Relaxed structures: Li3N

In Li3N, one Li atom in 24 (6-fold site) was replaced by Ni, Cd or Pb. All runs used one cell of 32 atoms, in which the atoms and the lattice relaxed.

Ni substituting for Li (6-fold site) in Li3N (P6/mmm), 1 in 24, spin-polarized, relaxed in PBEsol (Quantum ESPRESSO):
32
Lattice="3.5754 0 6.1927 -7.1405 0.0046 -0.0059 0.005 -7.7178 -0.0029" pbc="T T T"
N -3.512 -7.676 0.005
N -0.031 -7.697 0.011
Li -3.416 -5.742 0.046
N -3.556 -3.818 -0.003
N -0.016 -3.835 0.002
Li -0.149 -5.761 0.079
Li -3.365 -1.908 0.085
Li -0.208 -1.917 0.113
Li -5.35 -4.135 0.947
Li -5.329 -0.419 0.933
Li -1.789 -3.916 1.025
Ni -1.819 -0.045 1.043
Li 0.115 -7.512 2.072
Li -3.688 -7.415 2.122
Li -3.604 -3.711 2.073
Li 0.036 -3.734 2.07
Li -1.754 -5.742 2.924
Li -1.763 -1.908 2.861
N -1.767 -7.676 3.028
Li 1.749 -5.86 3.111
N 1.784 -3.968 3.091
N -1.782 -3.818 3.07
Li 1.778 -2.035 3.094
N -5.355 -0.114 3.084
Li -3.502 -4.135 4.149
Li -3.479 -0.419 4.137
Li -0.062 -4.092 4.157
Li -0.052 -0.341 4.151
Li 1.832 -7.512 5.046
Li 1.795 -3.734 5.115
Li -1.79 -7.178 5.155
Li -1.791 -3.376 5.155

Cd substituting for Li (6-fold site) in Li3N (P6/mmm), 1 in 24, relaxed in PBEsol (Quantum ESPRESSO):
{"group": "P-6m2", "cell": {"a": 7.368, "c": 7.735}, "sites": [["Cd", "1a", 0, 0, 0], ["Li", "1b", 0, 0, 0.5], ["Li", "1e", "2/3", "1/3", 0], ["Li", "1f", "2/3", "1/3", 0.5], ["Li", "2h", "1/3", "2/3", 0.2528], ["Li", "3j", 0.1814, 0.3627, 0], ["Li", "3j", 0.5038, 0.0077, 0], ["Li", "3k", 0.0003, 0.5002, 0.5], ["Li", "3k", 0.1664, 0.3329, 0.5], ["Li", "6n", 0.3383, 0.1691, 0.2533], ["N", "1c", "1/3", "2/3", 0], ["N", "1d", "1/3", "2/3", 0.5], ["N", "3j", 0.3503, 0.1751, 0], ["N", "3k", 0.3346, 0.1673, 0.5]]}

Pb substituting for Li (6-fold site) in Li3N (P6/mmm), 1 in 24, relaxed in PBEsol (Quantum ESPRESSO):
{"group": "P3m1", "cell": {"a": 7.241, "c": 7.815}, "sites": [["Li", "1a", 0, 0, 0.4718], ["Li", "1b", "1/3", "2/3", 0.2656], ["Li", "1b", "1/3", "2/3", 0.7609], ["Li", "1c", "2/3", "1/3", 0.0292], ["Li", "1c", "2/3", "1/3", 0.4856], ["Li", "3d", 0.0048, 0.5024, 0.4801], ["Li", "3d", 0.0099, 0.5049, 0.9739], ["Li", "3d", 0.1651, 0.3302, 0.5348], ["Li", "3d", 0.1675, 0.3349, 0.0588], ["Li", "3d", 0.3366, 0.1683, 0.2523], ["Li", "3d", 0.3864, 0.1932, 0.7392], ["N", "1b", "1/3", "2/3", 0.0159], ["N", "1b", "1/3", "2/3", 0.5132], ["N", "3d", 0.3391, 0.1695, 0.495], ["N", "3d", 0.3403, 0.1701, 0.0009], ["Pb", "1a", 0, 0, 0.8608]]}
